Relaxed structures: BAl2P2As

Films of BAl2P2As with (100) faces were cut to different thicknesses. Each has the bulk's composition, and bare surfaces. Indices refer to the conventional cell of the ordered crystal (Imm2). The in-plane lattice was held at the bulk's, and all atoms relaxed.

BAl2P2As (Imm2), relaxed in r2SCAN (VASP):
{"group": "Imm2", "cell": {"a": 3.68, "b": 11.075, "c": 5.318}, "sites": [["Al", "4d", 0, 0.1673, 0.994], ["As", "2a", 0, 0, 0.297], ["B", "2b", 0, 0.5, 0.0187], ["P", "4d", 0, 0.3503, 0.2231]]}

The (100) surface of BAl2P2As (Imm2), 3.7 Å film, relaxed in r2SCAN (VASP):
12
Lattice="11.075 0 0 0 5.3185 0 0 0 14.8338" pbc="T T F"
As 5.537 1.245 6.268
P 1.604 1.7 6.435
P 9.471 1.7 6.435
B 0 2.44 7.195
Al 3.669 2.441 7.197
Al 7.406 2.441 7.197
Al 1.868 5.101 7.637
B 5.537 5.099 7.639
Al 9.207 5.101 7.637
P 3.934 4.359 8.399
P 7.141 4.359 8.399
As 0 3.904 8.566

The (100) surface of BAl2P2As (Imm2), 3.7 Å film, relaxed in PBEsol (VASP):
12
Lattice="11.0655 0 0 0 5.3181 0 0 0 14.8338" pbc="T T F"
As 5.533 1.24 6.246
P 1.596 1.717 6.423
P 9.469 1.717 6.423
B 0 2.44 7.206
Al 3.671 2.426 7.229
Al 7.395 2.426 7.229
Al 1.862 5.085 7.605
B 5.533 5.099 7.627
Al 9.203 5.085 7.605
P 3.936 4.376 8.411
P 7.129 4.376 8.411
As 0 3.899 8.588

The (100) surface of BAl2P2As (Imm2), 5.5 Å film, relaxed in r2SCAN (VASP):
18
Lattice="11.075 0 0 0 5.3185 0 0 0 16.6676" pbc="T T F"
P 1.595 1.49 6.306
P 9.48 1.49 6.306
As 5.537 1.066 6.372
Al 3.631 2.509 6.805
Al 7.444 2.509 6.805
B 0 2.368 6.897
B 5.537 0.092 8.334
Al 1.829 0.225 8.334
Al 9.246 0.225 8.334
As 0 3.864 8.334
P 3.867 4.314 8.334
P 7.208 4.314 8.334
B 0 2.368 9.771
Al 3.631 2.509 9.862
Al 7.444 2.509 9.862
As 5.537 1.066 10.296
P 1.595 1.49 10.362
P 9.48 1.49 10.362

The (100) surface of BAl2P2As (Imm2), 5.5 Å film, relaxed in PBEsol (VASP):
18
Lattice="11.0655 0 0 0 5.3181 0 0 0 16.6676" pbc="T T F"
P 1.584 1.49 6.29
P 9.481 1.49 6.29
As 5.533 1.037 6.374
Al 3.628 2.499 6.828
Al 7.438 2.499 6.828
B 0 2.365 6.908
B 5.533 0.104 8.334
Al 1.824 0.25 8.334
Al 9.242 0.25 8.334
As 0 3.864 8.334
P 3.867 4.334 8.334
P 7.198 4.334 8.334
B 0 2.365 9.76
Al 3.628 2.499 9.839
Al 7.438 2.499 9.839
As 5.533 1.037 10.293
P 1.584 1.49 10.378
P 9.481 1.49 10.378

The (100) surface of BAl2P2As (Imm2), 7.3 Å film, relaxed in r2SCAN (VASP):
24
Lattice="11.075 0 0 0 5.3185 0 0 0 18.5014" pbc="T T F"
P 1.578 1.506 6.32
P 9.497 1.506 6.32
As 5.537 1.02 6.375
Al 3.642 2.437 6.879
Al 7.433 2.437 6.879
B 0 2.368 6.99
Al 1.841 0.161 8.239
Al 9.234 0.161 8.239
B 5.537 0.002 8.267
P 3.869 4.248 8.313
P 7.206 4.248 8.313
As 0 3.839 8.422
As 5.537 1.18 10.08
P 1.668 1.588 10.188
P 9.407 1.588 10.188
B 0 2.662 10.235
Al 3.696 2.821 10.263
Al 7.378 2.821 10.263
B 5.537 5.028 11.512
Al 1.895 5.096 11.622
Al 9.18 5.096 11.622
As 0 3.679 12.126
P 3.96 4.165 12.181
P 7.115 4.165 12.181

The (100) surface of BAl2P2As (Imm2), 7.3 Å film, relaxed in PBEsol (VASP):
24
Lattice="11.0655 0 0 0 5.3181 0 0 0 18.5014" pbc="T T F"
P 1.563 1.503 6.308
P 9.502 1.503 6.308
As 5.533 0.998 6.377
Al 3.634 2.417 6.924
Al 7.431 2.417 6.924
B 0 2.362 7.005
Al 1.833 0.176 8.246
Al 9.232 0.176 8.246
B 5.533 0.01 8.265
P 3.87 4.268 8.315
P 7.196 4.268 8.315
As 0 3.832 8.435
As 5.533 1.173 10.066
P 1.663 1.609 10.186
P 9.402 1.609 10.186
B 0 2.669 10.236
Al 3.699 2.835 10.256
Al 7.366 2.835 10.256
B 5.533 5.021 11.497
Al 1.899 5.076 11.577
Al 9.167 5.076 11.577
As 0 3.657 12.124
P 3.969 4.162 12.194
P 7.096 4.162 12.194

The (100) surface of BAl2P2As (Imm2), 9.2 Å film, relaxed in r2SCAN (VASP):
30
Lattice="11.075 0 0 0 5.3185 0 0 0 20.3352" pbc="T T F"
P 1.585 1.481 6.299
P 9.49 1.481 6.299
As 5.537 1.005 6.435
Al 3.637 2.428 6.875
Al 7.438 2.428 6.875
B 0 2.328 6.963
Al 1.825 0.135 8.231
Al 9.25 0.135 8.231
B 5.537 0.004 8.349
P 3.866 4.251 8.298
P 7.209 4.251 8.298
As 0 3.807 8.387
As 5.537 1.163 10.168
P 1.647 1.508 10.168
P 9.428 1.508 10.168
B 0 2.616 10.168
Al 3.646 2.786 10.168
Al 7.429 2.786 10.168
As 0 3.807 11.948
B 5.537 0.004 11.986
P 3.866 4.251 12.037
P 7.209 4.251 12.037
Al 1.825 0.135 12.104
Al 9.25 0.135 12.104
B 0 2.328 13.372
Al 3.637 2.428 13.46
Al 7.438 2.428 13.46
As 5.537 1.005 13.9
P 1.585 1.481 14.036
P 9.49 1.481 14.036

The (100) surface of BAl2P2As (Imm2), 9.2 Å film, relaxed in PBEsol (VASP):
30
Lattice="11.0655 0 0 0 5.3181 0 0 0 20.3352" pbc="T T F"
P 1.575 1.479 6.286
P 9.491 1.479 6.286
As 5.533 0.978 6.457
Al 3.629 2.409 6.927
Al 7.437 2.409 6.927
B 0 2.317 6.978
Al 1.815 0.145 8.233
Al 9.25 0.145 8.233
P 3.866 4.271 8.305
P 7.199 4.271 8.305
B 5.533 0.01 8.367
As 0 3.798 8.394
As 5.533 1.161 10.168
P 1.633 1.518 10.168
P 9.433 1.518 10.168
B 0 2.626 10.168
Al 3.634 2.792 10.168
Al 7.431 2.792 10.168
As 0 3.798 11.941
B 5.533 0.01 11.968
P 3.866 4.271 12.031
P 7.199 4.271 12.031
Al 1.815 0.145 12.102
Al 9.25 0.145 12.102
B 0 2.317 13.358
Al 3.629 2.409 13.408
Al 7.437 2.409 13.408
As 5.533 0.978 13.878
P 1.575 1.479 14.049
P 9.491 1.479 14.049
